Relaxed structures: Ga3AlSb4

Superlattices of Ga3AlSb4 and Ga3AlAs4 were built with (001) interfaces. Each has n planes of Sb and then n of As, and n was varied. Each stands free: its atoms and lattice relaxed, so the two kinds of layer share one in-plane lattice. The two pure crystals are given unstrained, in the same structure.

Ga3AlSb2As2 (Amm2), 1 + 1 superlattice, relaxed in PBEsol (VASP):
{"group": "Amm2", "cell": {"a": 4.175, "b": 8.343, "c": 11.791}, "sites": [["Al", "2a", 0, 0, 0.5104], ["As", "4d", 0, 0.2488, 0.1249], ["Ga", "2a", 0, 0, 0.0078], ["Ga", "4e", 0.5, 0.249, 0.2413], ["Sb", "2b", 0.5, 0, 0.3752], ["Sb", "2b", 0.5, 0, 0.8742]]}

Ga3AlSb2As2 (Pmm2), 2 + 2 superlattice, relaxed in r2SCAN (VASP):
{"group": "Pmm2", "cell": {"a": 4.187, "b": 8.373, "c": 11.778}, "sites": [["Al", "1a", 0, 0, 0.5002], ["Al", "1b", 0, 0.5, 0.0005], ["As", "1c", 0.5, 0, 0.6141], ["As", "1d", 0.5, 0.5, 0.6157], ["As", "2g", 0, 0.2495, 0.3851], ["Ga", "1a", 0, 0, 0.9996], ["Ga", "1b", 0, 0.5, 0.4999], ["Ga", "2h", 0.5, 0.2491, 0.7313], ["Ga", "2h", 0.5, 0.2495, 0.2687], ["Sb", "1c", 0.5, 0, 0.1337], ["Sb", "1d", 0.5, 0.5, 0.1356], ["Sb", "2g", 0, 0.2495, 0.8653]]}

Ga3AlSb2As2 (Pmm2), 2 + 2 superlattice, relaxed in PBEsol (VASP):
{"group": "Pmm2", "cell": {"a": 4.18, "b": 8.359, "c": 11.745}, "sites": [["Al", "1a", 0, 0, 0.5], ["Al", "1b", 0, 0.5, 0.0005], ["As", "1c", 0.5, 0, 0.6146], ["As", "1d", 0.5, 0.5, 0.6159], ["As", "2g", 0, 0.2499, 0.3847], ["Ga", "1a", 0, 0, 0.9996], ["Ga", "1b", 0, 0.5, 0.5], ["Ga", "2h", 0.5, 0.2491, 0.7315], ["Ga", "2h", 0.5, 0.2494, 0.2685], ["Sb", "1c", 0.5, 0, 0.1335], ["Sb", "1d", 0.5, 0.5, 0.1358], ["Sb", "2g", 0, 0.2493, 0.8653]]}
